Relaxed structures from a DFT study of Er on Si's site in Si3N4 (P63/m)

They can include metastable forms and reference structures, such as a clean host or a free molecule. Learned potentials proposed many of the starting structures, and made any amorphous part.

A periodic cell (ErN48Si35, charge +2, net moment 3 μB), relaxed in DD-RSH-CAM:
84
Lattice="3.8028 -6.5866 5.8122 -7.6055 0 5.8122 -3.8028 -6.5866 -5.8122" pbc="T T T"
N -2.805 -8.749 -2.177
N -6.247 -6.377 -2.166
N -2.358 -4.551 -2.19
Si -3.964 -3.94 -2.18
N -1.027 -11.252 -0.811
Si -3.621 -9.256 -0.734
N -5.184 -8.524 -0.73
N -9.074 -6.75 -0.711
N -1.477 -6.744 -0.736
Si -6.177 -5.406 -0.719
Si -1.576 -5.013 -0.728
N -4.758 -4.429 -0.722
N -1.361 -1.862 -0.736
Er -0.045 -12.701 0.619
N -7.588 -8.771 0.749
N -2.815 -8.757 0.726
N 0.036 -8.472 0.702
Si -6.005 -8.078 0.729
Si -8.918 -7.724 0.733
Si -1.556 -7.626 0.719
N -6.196 -6.359 0.729
N -2.392 -4.543 0.727
Si -4.001 -3.916 0.73
N -3.841 -2.198 0.69
Si -2.287 -1.548 0.712
Si -2.591 -12.037 2.196
Si -5.44 -11.628 2.183
N -3.857 -10.933 2.158
Si -3.629 -9.229 2.186
N -5.203 -8.528 2.191
N -9.063 -6.769 2.186
N -1.471 -6.747 2.173
Si -6.179 -5.417 2.187
Si 1.389 -5.389 2.175
Si -9.098 -4.99 2.165
Si -1.589 -5.015 2.184
N -7.519 -4.353 2.218
N -4.784 -4.405 2.181
N 0.005 -4.355 2.161
Si -7.35 -2.651 2.181
Si 0.208 -2.655 2.18
N -1.358 -1.875 2.152
N -1.013 -11.323 2.338
N -0.021 -8.807 3.487
N -2.77 -8.752 3.606
Si -6.033 -8.091 3.649
Si 1.568 -8.089 3.584
Si -9.014 -7.731 3.647
Si -1.388 -7.723 3.607
N -6.207 -6.365 3.638
N 1.255 -6.405 3.567
N -2.423 -4.568 3.63
Si -4.007 -3.878 3.632
N -3.806 -2.162 3.622
N -6.58 -2.132 3.638
Si -2.22 -1.507 3.638
Si -5.184 -1.118 3.632
N -6.198 -11.158 3.653
Si -7.827 -10.539 3.711
N -7.632 -8.779 3.769
N -3.714 -10.934 5.048
Si 1.284 -5.421 5.006
Si -5.299 -11.555 5.1
Si -3.546 -9.232 5.069
N -5.133 -8.528 5.067
N -1.405 -6.784 5.065
Si -6.206 -5.386 5.064
Si -1.624 -5.058 5.081
N -7.59 -4.353 5.102
N -4.823 -4.355 5.081
N -0.05 -4.368 5.08
Si -7.391 -2.65 5.068
N -6.07 -11.17 6.547
N -2.781 -8.725 6.533
Si -5.832 -8.016 6.525
Si -1.395 -7.71 6.529
N 1.354 -6.383 6.523
N -6.138 -6.329 6.521
N -2.452 -4.624 6.534
N -6.632 -2.041 6.533
Si -4.014 -3.905 6.55
N -5.132 -8.519 7.99
N -1.385 -6.762 7.987
N -4.814 -4.375 8.002

A periodic cell (ErN48Si35, charge +1, net moment 2 μB), relaxed in DD-RSH-CAM:
84
Lattice="3.8028 -6.5866 5.8122 -7.6055 0 5.8122 -3.8028 -6.5866 -5.8122" pbc="T T T"
N -2.811 -8.741 -2.177
N -2.348 -4.538 -2.197
N -6.341 -6.405 -2.135
N -1.034 -11.238 -0.843
Si -3.627 -9.256 -0.735
N -5.196 -8.534 -0.729
N -9.072 -6.75 -0.709
N -1.471 -6.744 -0.736
Si -6.175 -5.423 -0.728
Si -1.578 -5.007 -0.739
N -4.752 -4.445 -0.735
N -1.373 -1.878 -0.735
Er -0.087 -12.558 0.703
N -7.596 -8.771 0.747
N -2.828 -8.742 0.72
N 0.032 -8.486 0.713
Si -6.008 -8.082 0.733
Si -8.932 -7.719 0.732
Si -1.555 -7.632 0.719
N -6.196 -6.364 0.736
N -2.389 -4.551 0.723
Si -3.999 -3.92 0.709
N -3.838 -2.199 0.693
Si -2.285 -1.53 0.715
Si -2.501 -12.005 2.239
Si -5.417 -11.633 2.183
N -3.839 -10.949 2.164
Si -3.619 -9.251 2.184
N -5.201 -8.539 2.192
N -9.059 -6.762 2.185
N -1.469 -6.75 2.171
Si -6.17 -5.422 2.185
Si 1.389 -5.393 2.18
Si -9.085 -4.977 2.168
Si -1.587 -5.019 2.181
N -7.503 -4.353 2.228
N -4.774 -4.417 2.171
N 0.006 -4.352 2.164
Si -7.346 -2.65 2.188
Si 0.196 -2.646 2.183
N -1.373 -1.88 2.164
N -1.006 -11.265 2.281
N -0.02 -8.815 3.504
N -6.189 -11.157 3.647
Si -0.197 -10.568 3.558
N -2.777 -8.741 3.607
Si -6.029 -8.097 3.648
Si 1.555 -8.1 3.59
Si -9.014 -7.728 3.645
Si -1.377 -7.736 3.606
N -6.202 -6.369 3.639
N 1.25 -6.408 3.569
N -2.422 -4.579 3.629
Si -4.007 -3.892 3.624
N -3.82 -2.185 3.622
N -6.58 -2.13 3.646
Si -2.246 -1.499 3.646
Si -5.178 -1.116 3.635
Si -7.82 -10.543 3.698
N -7.631 -8.778 3.755
N -3.704 -10.935 5.048
Si 1.291 -5.423 5.015
Si -5.287 -11.559 5.094
Si -3.543 -9.237 5.069
N -5.131 -8.526 5.071
N -1.406 -6.788 5.065
Si -6.209 -5.388 5.067
Si -1.619 -5.062 5.081
N -7.587 -4.351 5.106
N -4.816 -4.371 5.077
N -0.049 -4.369 5.075
Si -7.4 -2.641 5.074
N -6.027 -11.14 6.541
N -2.782 -8.727 6.535
Si -5.838 -8.026 6.53
Si -1.392 -7.714 6.53
N 1.349 -6.377 6.531
N -6.142 -6.335 6.523
N -2.444 -4.622 6.533
Si -4.009 -3.907 6.544
N -6.639 -2.042 6.539
N -5.127 -8.516 7.994
N -1.41 -6.772 7.985
N -4.81 -4.381 7.991

A periodic cell (ErN48Si35, net moment 1 μB), relaxed in DD-RSH-CAM:
84
Lattice="3.8028 -6.5866 5.8122 -7.6055 0 5.8122 -3.8028 -6.5866 -5.8122" pbc="T T T"
N -2.81 -8.733 -2.177
N -2.345 -4.55 -2.193
N -6.353 -6.402 -2.128
N -1.035 -11.255 -0.863
Si -3.614 -9.238 -0.721
N -5.195 -8.527 -0.729
N -9.065 -6.757 -0.718
N -1.445 -6.754 -0.733
Si -6.177 -5.412 -0.725
Si -1.571 -5.03 -0.735
N -4.748 -4.45 -0.728
N -1.375 -1.871 -0.731
Er -0.09 -12.549 0.702
N -7.593 -8.766 0.734
N -2.823 -8.716 0.721
N 0.012 -8.639 0.718
Si -6.007 -8.074 0.733
Si -8.93 -7.716 0.73
Si -1.421 -7.7 0.722
N -6.201 -6.356 0.738
N -2.383 -4.552 0.724
Si -3.991 -3.922 0.711
N -3.841 -2.198 0.702
Si -2.288 -1.527 0.716
Si -2.507 -12.003 2.242
Si -5.415 -11.624 2.182
N -3.838 -10.937 2.165
Si -3.61 -9.228 2.174
N -5.201 -8.532 2.188
N -9.049 -6.768 2.187
N -1.452 -6.759 2.174
Si -6.17 -5.412 2.19
Si 1.398 -5.396 2.165
Si -9.076 -4.987 2.173
Si -1.579 -5.04 2.177
N -4.768 -4.417 2.171
N -7.501 -4.341 2.229
N 0.008 -4.35 2.166
Si -7.381 -2.629 2.178
Si 0.198 -2.647 2.186
N -1.371 -1.871 2.165
N -1.008 -11.284 2.305
N -0.027 -8.818 3.542
N -6.187 -11.161 3.647
Si -0.192 -10.566 3.565
N -2.791 -8.724 3.614
Si 1.545 -8.101 3.587
Si -1.378 -7.732 3.606
N -6.195 -6.361 3.639
N 1.245 -6.407 3.565
N -2.417 -4.579 3.625
Si -4 -3.89 3.622
N -3.819 -2.183 3.613
N -6.595 -2.117 3.638
Si -2.246 -1.494 3.647
Si -5.182 -1.118 3.629
Si -7.818 -10.532 3.696
N -7.628 -8.777 3.722
Si -6.031 -8.094 3.65
Si -9.003 -7.728 3.651
N -3.703 -10.923 5.045
Si 1.287 -5.423 5.006
Si -5.279 -11.565 5.092
Si -3.576 -9.214 5.073
N -5.163 -8.523 5.08
N -1.406 -6.78 5.069
Si -6.2 -5.39 5.08
Si -1.614 -5.055 5.079
N -4.813 -4.357 5.07
N -0.046 -4.358 5.075
N -7.585 -4.347 5.101
Si -7.405 -2.639 5.071
N -6 -11.179 6.542
N -2.792 -8.716 6.534
Si -5.983 -8.048 6.53
Si -1.398 -7.712 6.528
N 1.338 -6.374 6.531
N -6.114 -6.31 6.522
N -2.442 -4.614 6.531
Si -4.01 -3.902 6.542
N -6.639 -2.038 6.538
N -5.162 -8.517 7.986
N -1.41 -6.766 7.983
N -4.807 -4.37 7.991

A periodic cell (ErN48Si35, charge -1), relaxed in DD-RSH-CAM:
84
Lattice="3.8028 -6.5866 5.8122 -7.6055 0 5.8122 -3.8028 -6.5866 -5.8122" pbc="T T T"
N -2.795 -8.746 -2.176
N -2.4 -4.585 -2.187
N -6.299 -6.46 -2.111
Si -4.035 -3.964 -2.075
N -1.229 -11.068 -1.089
N -8.979 -6.825 -0.751
Si -3.573 -9.297 -0.726
N -5.153 -8.565 -0.707
N -1.482 -6.747 -0.741
Si -6.195 -5.448 -0.706
Si -1.58 -5.029 -0.732
N -1.379 -1.948 -0.744
N -4.772 -4.467 -0.611
Er -0.36 -10.491 0.731
N -7.588 -8.778 0.708
N -2.712 -8.827 0.731
N 0.057 -8.431 0.745
Si -6 -8.107 0.736
Si -8.968 -7.731 0.726
Si -1.387 -7.638 0.734
N -2.377 -4.568 0.744
N -3.787 -2.189 0.731
Si -2.2 -1.494 0.722
N -6.192 -6.389 0.753
Si -3.973 -3.91 0.775
N -3.866 -10.997 2.164
Si -3.583 -9.295 2.187
N -5.163 -8.557 2.183
N -8.969 -6.822 2.206
N -1.502 -6.75 2.209
Si -6.191 -5.439 2.194
Si 1.41 -5.399 2.165
Si -9.127 -5.093 2.186
Si -1.57 -5.035 2.199
N -7.546 -4.392 2.231
N -4.785 -4.431 2.194
N 0.02 -4.369 2.19
Si -7.384 -2.679 2.182
Si 0.219 -2.653 2.179
N -1.368 -1.953 2.182
Si -2.521 -12.07 2.27
N -1.227 -11.085 2.544
Si -7.832 -10.518 3.54
N 1.281 -6.45 3.548
N -6.233 -11.224 3.63
N -2.798 -8.753 3.633
N -0.028 -8.829 3.641
Si -6.003 -8.111 3.647
Si 1.558 -8.147 3.595
Si -1.389 -7.753 3.623
N -6.179 -6.382 3.646
N -2.415 -4.593 3.642
Si -3.996 -3.912 3.62
N -6.578 -2.167 3.63
N -3.792 -2.22 3.604
Si -5.161 -1.173 3.622
N -7.595 -8.797 3.652
Si -8.981 -7.751 3.654
Si -2.209 -1.554 3.654
N -3.746 -10.981 5.036
Si 1.289 -5.483 4.99
N -4.816 -4.366 5.04
Si -5.328 -11.686 5.072
Si -3.585 -9.269 5.082
N -5.153 -8.54 5.091
N -1.415 -6.809 5.083
Si -6.198 -5.39 5.07
Si -1.619 -5.085 5.089
N -7.591 -4.366 5.091
N -0.054 -4.411 5.089
Si -7.393 -2.648 5.08
N -6.016 -11.306 6.535
N -2.773 -8.778 6.537
Si -5.961 -7.991 6.534
Si -1.378 -7.758 6.532
N -6.057 -6.275 6.515
N 1.418 -6.35 6.535
N -2.457 -4.645 6.524
Si -4.009 -3.899 6.484
N -6.588 -2.145 6.536
N -4.809 -4.376 7.9
N -5.152 -8.543 7.979
N -1.407 -6.808 7.98
Si -1.633 -5.086 7.982

A periodic cell (ErN48Si35, charge +3, net moment 2 μB), relaxed in DD-RSH-CAM:
84
Lattice="3.8028 -6.5866 5.8122 -7.6055 0 5.8122 -3.8028 -6.5866 -5.8122" pbc="T T T"
N -2.842 -8.753 -2.172
Si -1.432 -7.772 -2.155
N -6.263 -6.428 -2.18
N -2.396 -4.548 -2.204
N -1.137 -11.024 -0.837
Si -3.717 -9.271 -0.773
N -1.542 -6.752 -0.758
Si -1.557 -5.014 -0.792
N -5.261 -8.572 -0.734
N -9.032 -6.791 -0.704
Si -6.197 -5.478 -0.748
N -4.796 -4.453 -0.726
N -1.392 -2.009 -0.736
Er -0.854 -9.592 0.721
N -2.976 -8.557 0.719
Si -6.072 -8.123 0.729
Si -9.009 -7.757 0.738
Si -2.327 -6.93 0.73
N -6.185 -6.397 0.728
N -2.514 -4.956 0.74
Si -4.057 -3.963 0.732
N -3.769 -2.27 0.682
Si -2.21 -1.521 0.717
N -7.647 -8.801 0.768
N -3.84 -10.978 2.142
Si -2.454 -12.049 2.188
Si -3.698 -9.273 2.215
N -5.257 -8.566 2.204
N -9.028 -6.806 2.197
N -1.516 -6.759 2.201
Si -6.207 -5.466 2.182
Si 1.38 -5.446 2.201
N -4.813 -4.452 2.193
N -7.564 -4.402 2.212
N 0.009 -4.392 2.167
Si -7.262 -2.71 2.229
Si 0.189 -2.666 2.175
N -1.416 -2.031 2.17
N -1.113 -11.042 2.273
Si -9.11 -5.101 2.258
Si -1.555 -5.024 2.284
N 0.019 -8.811 3.404
N -6.223 -11.2 3.618
Si -7.85 -10.564 3.645
Si -0.24 -10.545 3.598
N -2.738 -8.804 3.573
Si 1.61 -8.1 3.622
Si -1.367 -7.762 3.6
N -6.258 -6.388 3.644
N 1.304 -6.412 3.62
N -3.829 -2.222 3.625
Si -2.26 -1.547 3.615
Si -5.169 -1.162 3.644
Si -6.036 -8.092 3.66
N -2.438 -4.596 3.669
Si -4.035 -3.923 3.651
N -6.516 -2.229 3.686
N -7.629 -8.804 3.864
Si -5.307 -11.685 4.973
N -3.754 -10.991 5.042
Si -3.464 -9.302 5.044
N -4.965 -8.415 4.999
N -1.392 -6.837 5.066
Si 1.336 -5.456 5.075
Si -6.229 -5.443 5.084
Si -1.619 -5.102 5.11
N -7.599 -4.391 5.129
N -4.834 -4.443 5.092
N -0.044 -4.392 5.111
Si -7.388 -2.666 5.102
N -6.008 -11.035 6.526
N -6.27 -9.781 6.55
N -2.726 -8.815 6.538
Si -5.457 -7.97 6.543
Si -1.329 -7.771 6.532
N -6.195 -6.452 6.54
N 1.345 -6.409 6.534
N -2.465 -4.656 6.535
Si -4.032 -3.936 6.538
N -6.612 -2.163 6.553
N -1.409 -6.823 7.987
Si -1.617 -5.097 7.962
N -4.827 -4.437 7.977
N -4.943 -8.398 8.08

A periodic cell (ErN48Si35, atomic moments summing to 0.7 μB), relaxed in r2SCAN:
84
Lattice="3.8028 -6.5866 5.8122 -7.6055 0 5.8122 -3.8028 -6.5866 -5.8122" pbc="T T T"
N -2.805 -8.739 -2.168
N -2.35 -4.55 -2.184
N -6.352 -6.408 -2.126
N -1.023 -11.26 -0.829
Si -3.611 -9.242 -0.713
N -5.195 -8.536 -0.723
N -9.064 -6.755 -0.709
N -1.443 -6.757 -0.72
Si -6.184 -5.421 -0.719
Si -1.573 -5.032 -0.726
N -4.754 -4.457 -0.73
N -1.371 -1.88 -0.728
Er -0.097 -12.54 0.711
N -7.597 -8.771 0.746
N -2.819 -8.724 0.728
N 0.008 -8.678 0.726
Si -6.007 -8.084 0.741
Si -8.935 -7.717 0.74
Si -1.408 -7.72 0.729
N -6.205 -6.365 0.743
N -2.387 -4.551 0.73
Si -3.998 -3.927 0.713
N -3.842 -2.201 0.704
Si -2.283 -1.534 0.72
Si -2.506 -12.01 2.242
Si -5.416 -11.626 2.188
N -3.836 -10.944 2.169
Si -3.606 -9.235 2.179
N -5.199 -8.542 2.198
N -9.05 -6.767 2.198
N -1.452 -6.763 2.177
Si -6.177 -5.422 2.196
Si 1.393 -5.408 2.171
Si -9.09 -4.986 2.179
Si -1.583 -5.044 2.181
N -4.775 -4.423 2.175
N 0.007 -4.356 2.172
N -7.508 -4.349 2.231
Si 0.201 -2.652 2.193
Si -7.377 -2.636 2.186
N -1.369 -1.878 2.172
N -0.999 -11.288 2.284
N -0.027 -8.823 3.542
Si -0.195 -10.572 3.56
N -2.787 -8.734 3.621
Si 1.551 -8.107 3.593
Si -1.379 -7.733 3.609
N -6.199 -6.372 3.646
N 1.246 -6.413 3.576
N -2.421 -4.581 3.63
Si -4.008 -3.897 3.629
N -3.821 -2.187 3.618
N -6.59 -2.125 3.645
Si -5.183 -1.118 3.637
N -6.188 -11.157 3.653
Si -7.819 -10.537 3.714
N -7.628 -8.782 3.738
Si -6.026 -8.103 3.662
Si -9.004 -7.726 3.662
Si -2.244 -1.502 3.651
Si 1.289 -5.428 5.019
Si -5.292 -11.564 5.102
N -3.71 -10.93 5.057
Si -3.572 -9.222 5.081
N -5.158 -8.533 5.091
N -1.408 -6.782 5.072
Si -6.204 -5.403 5.09
Si -1.617 -5.057 5.085
N -7.585 -4.353 5.11
N -4.819 -4.364 5.08
N -0.044 -4.362 5.084
Si -7.4 -2.645 5.079
N -6.03 -11.173 6.55
N -2.787 -8.724 6.542
Si -5.998 -8.075 6.538
Si -1.398 -7.712 6.533
N 1.336 -6.382 6.537
N -6.121 -6.33 6.531
N -2.445 -4.616 6.539
N -6.634 -2.049 6.546
Si -4.017 -3.908 6.554
N -5.157 -8.526 7.992
N -1.412 -6.767 7.989
N -4.812 -4.377 8.008
